Relaxed structures: SiO2

Films of SiO2 with (100) faces were cut to different thicknesses. Each has the bulk's composition, and bare surfaces. The in-plane lattice was held at the bulk's, and all atoms relaxed.

SiO2 (Pna21), relaxed in PBE (Quantum ESPRESSO):
{"group": "Pna2_1", "cell": {"a": 5.133, "b": 7.11, "c": 5.083}, "sites": [["O", "4a", 0.0129, 0.5505, 0.3013], ["O", "4a", 0.1705, 0.2063, 0.4489], ["Si", "4a", 0.0377, 0.625, 0.9998]]}

The (100) surface of SiO2 (Pna21), 5.1 Å film, relaxed in PBE (Quantum ESPRESSO):
12
Lattice="7.1079 0 0 0 5.0817 0 0 0 17.3363" pbc="T T F"
O 3.554 1.27 7.437
O 3.554 3.811 7.437
O 1.103 0 7.683
O 6.004 2.541 7.683
Si 2.739 0 7.999
Si 4.369 2.541 7.999
Si 0.815 0 9.337
Si 6.293 2.541 9.337
O 2.451 0 9.653
O 4.657 2.541 9.653
O 0 1.27 9.899
O 0 3.811 9.899

The (100) surface of SiO2 (Pna21), 10.3 Å film, relaxed in PBE (Quantum ESPRESSO):
24
Lattice="7.1079 0 0 0 5.0817 0 0 0 22.4743" pbc="T T F"
O 1.184 0.371 6.62
O 3.869 1.018 7.234
O 3.218 3.643 7.204
Si 2.444 0.07 7.434
Si 4.218 2.508 7.566
O 5.585 2.798 8.314
O 2.316 0.155 9.113
O 6.902 1.005 9.84
Si 6.321 2.512 9.777
O 0.435 3.546 9.959
Si 1.036 5.057 10.088
O 5.118 2.727 10.849
O 1.564 0.186 11.625
Si 4.59 2.516 12.386
O 3.989 1.005 12.515
O 3.348 3.545 12.634
Si 2.767 5.052 12.697
O 5.87 2.696 13.361
O 2.031 0.257 14.16
Si 0.665 5.048 14.908
Si 5.998 2.611 15.04
O 0.315 3.559 15.24
O 6.772 1.103 15.271
O 4.738 2.912 15.854
